Relaxed structures: Ta3NbSn2O12

In Ta3NbSn2O12, every O atom was replaced by S or Se. Each began in the structure of Ta3NbSn2O12, and the atoms and the lattice relaxed within its symmetry.

Ta3NbSn2O12 (P1), relaxed in PBEsol:
18
Lattice="8.6004 -2.4279 -0.0072 8.602 2.4334 -0.0032 -0.1418 0.0045 5.5495" pbc="T T T"
Ta 5.65 1.252 0.425
O 3.756 0.293 0.497
O 7.319 2.051 0.811
O 11.03 0.18 0.896
O 6.09 -0.174 1.745
O 9.797 -2.05 1.83
O 13.374 -0.283 2.134
Nb 11.427 -1.239 2.231
Sn 8.495 1.296 2.698
Ta 5.573 -1.247 3.191
O 3.681 -0.297 3.277
O 7.245 -2.042 3.589
O 10.96 -0.177 3.672
O 6.012 0.185 4.52
O 9.728 2.058 4.604
O 13.288 0.301 4.911
Ta 11.39 1.275 5.005
Sn 8.433 -1.29 5.454

Ta3NbSn2O12 (P1), relaxed in HSE12s:
18
Lattice="8.585 -2.4205 -0.0028 8.5872 2.4283 0.0005 -0.1389 0.0038 5.5392" pbc="T T T"
Ta 5.636 1.241 0.426
O 3.744 0.289 0.507
O 7.3 2.04 0.799
O 11.035 0.182 0.904
O 6.063 -0.177 1.742
O 9.797 -2.038 1.861
O 13.361 -0.278 2.131
Nb 11.405 -1.224 2.233
Sn 8.475 1.326 2.685
Ta 5.558 -1.233 3.185
O 3.67 -0.294 3.282
O 7.227 -2.027 3.572
O 10.964 -0.183 3.67
O 5.987 0.189 4.513
O 9.721 2.045 4.625
O 13.275 0.3 4.902
Ta 11.374 1.265 5.002
Sn 8.409 -1.319 5.43

Ta3NbSn2Se12 (P1), relaxed in HSE06:
18
Lattice="10.8745 -2.5542 -1.2489 11.1082 3.3853 -1.2357 -0.97 0.0068 7.5013" pbc="T T T"
Se 13.748 0.918 -1.396
Se 19.924 0.378 -0.431
Se 4.902 0.337 0.079
Nb 14.419 -0.716 0.247
Ta 7.047 1.56 0.841
Se 16.583 0.505 1.018
Se 1.577 0.439 1.526
Se 13.24 0.59 2.341
Se 7.724 -0.08 2.49
Sn 9.985 1.657 2.942
Se 19.49 0.646 3.542
Se 4.437 0.153 3.869
Ta 14.076 2.088 3.991
Ta 6.443 -1.246 4.613
Se 16.081 0.687 4.749
Se 1.024 0.197 5.055
Sn 10.526 -0.834 5.653
Se 7.271 0.25 6.273

Ta3NbSn2Se12 (P1), relaxed in HSE12s:
18
Lattice="10.8755 -2.5501 -1.2396 11.1073 3.3707 -1.2263 -0.9666 0.0072 7.476" pbc="T T T"
Se 13.751 0.908 -1.378
Se 19.929 0.37 -0.421
Se 4.9 0.327 0.089
Nb 14.419 -0.722 0.268
Ta 7.049 1.558 0.826
Se 16.587 0.505 1.015
Se 1.576 0.437 1.523
Se 13.245 0.585 2.344
Se 7.721 -0.08 2.479
Sn 9.975 1.646 2.943
Se 19.495 0.64 3.541
Se 4.437 0.156 3.863
Ta 14.077 2.077 3.998
Ta 6.446 -1.245 4.587
Se 16.086 0.674 4.736
Se 1.024 0.193 5.037
Sn 10.541 -0.834 5.635
Se 7.273 0.245 6.252
